Computed properties of NbPd (Pmma)

This crystal was modelled from NbPt (Pmma) by replacing Pt by Pd.

The geometry is from r2SCAN (500 eV cutoff) under symmetry constraints. Values from the hybrid HSE06 follow a separate relaxation.

Computing times, on virtual CPUs of a shared AMD EPYC server
Method | k-points | One run
r2SCAN | 8×14×8 | 50 s on 1 CPU
HSE06 | 7×11×7 | 35 s on 4 CPUs
One run is the wall time to compute the 4-atom cell from scratch, at fixed geometry with those k-points, plus any analysis of its bands, orbitals and charges, which differs between methods.

A machine-learned potential finds that this structure, once disturbed, distorts and gains at least 8 meV per atom. The plasma energy is the unscreened one, from the bands' slopes on the Fermi surface, which was sampled on a fine grid of its own, and not on the k-mesh. It is not the plasmon's energy, which is shifted by transitions between bands. Among metals that have been measured, Drude fits to optical data mostly come within 10% of such values for simple and noble metals. They are up to about 40% lower for transition metals and their compounds, and lower still for strongly correlated ones. The mean over directions is a root mean square. The product ρλ of resistivity and mean free path follows from the Fermi surface alone, which was sampled on a fine grid of its own, and not on the k-mesh. It assumes one mean free path λ for all electrons, and gives neither ρ nor λ by itself. The smaller it is, the less resistivity a thin film's or wire's surfaces add. As a guide to real films it is rough: among metals that have been measured, fits to resistivity against thickness match it for some, and are larger for most, at times tenfold. The mean over directions is a harmonic one. HSE06 tends to make a metal's bands too wide and its moments too large, so a GGA is often nearer to measurement.

Property | r2SCAN | HSE06
Formation energy (eV/atom) | −0.267 | −0.331
Volume per atom (Å³) | 16.15 | 15.97
Drude plasma energy (mean over directions), in eV | 5.65 | n/a
Resistivity times mean free path, ρλ (mean over directions), in 10⁻¹⁶ Ω m² | 8.30 | n/a

It has no band gap in r2SCAN, and the states at the Fermi level are mainly Nb d. It has none in HSE06 either.

At 0 K, PBEsol in a DFT program finds no imaginary vibration at the zone centre, though HSE06 finds it unstable against strain.

The crystal is orthorhombic (Pmma). Its primitive cell in extended XYZ format, in Å:
4
Lattice="4.5808 0 0 0 2.795 0 0 0 5.0463" pbc="T T T"
Nb 3.436 0 0.901
Nb 1.145 0 4.145
Pd 3.436 1.398 3.374
Pd 1.145 1.398 1.672